Crystal record: AgCdAsS3 (Cc)

AgCdAsS3 was derived from AgHgAsS3 (Cc) by replacing Hg by Cd.

The geometry is from r2SCAN (VASP, 450 eV cutoff) under symmetry constraints. Single-point runs followed with the hybrid HSE06 (VASP). Values from PBEsol (VASP) and the machine-learned potential PET-OMat-S follow a separate relaxation.

Computing times, on virtual CPUs of a shared Intel Xeon server
Method | k-points | One run
r2SCAN (VASP) | 5×5×4 | not given
r2SCAN (GPAW) | 5×5×4 | 15 min on 8 CPUs
PBEsol (VASP) | 5×5×4 | not given
r2SCAN+D3(BJ) (GPAW) | 5×5×4 | 20 min on 8 CPUs
HSE06 (VASP) | 3×3×2 | not given
PET-OMat-S | n/a | under 1 s on 1 CPU
One run is the wall time to compute the 12-atom cell from scratch, at fixed geometry with those k-points, plus any analysis of its bands, orbitals and charges, which differs between methods.

The formation energy's elemental references include the S8 molecule.

{"space_group": "Cc (No. 9)", "abc_angstrom": [6.688, 11.367, 7.774], "angles": [90, 113.62, 90], "sites": [["S", "4a", 0.3882, 0.624, 0.4328], ["S", "4a", 0.4602, 0.284, 0.4755], ["S", "4a", 0.4259, 0.0123, 0.9163], ["As", "4a", 0.0187, 0.6431, 0.2867], ["Ag", "4a", 0.0071, 0.029, 0.7534], ["Cd", "4a", 0.0405, 0.3023, 0.303]]}

Cd has 4 S at 2.52 to 2.64 Å; Ag has 4 S at 2.53 to 2.83 Å; As has 3 S at 2.24 to 2.31 Å.

At 0 K, PET-OMat-S finds no imaginary vibration in a supercell of 48 atoms.

Property | r2SCAN | HSE06 | PBEsol | PET-OMat-S
Band gap (eV) | 1.94 | 2.54 | 1.44 | n/a
Formation energy (eV/atom) | −0.381 | n/a | −0.284 | −0.284
Volume per atom (Å³) | 22.56 | n/a | 21.39 | 23.63
Bulk modulus (GPa) | n/a | n/a | n/a | 27
Harmonic-mean electron mass (m_e) | 0.441 | n/a | 0.412 | n/a
Harmonic-mean hole mass (m_e) | 1.13 | n/a | 0.88 | n/a

In r2SCAN the gap is indirect; the valence edge is mainly S p and Ag d.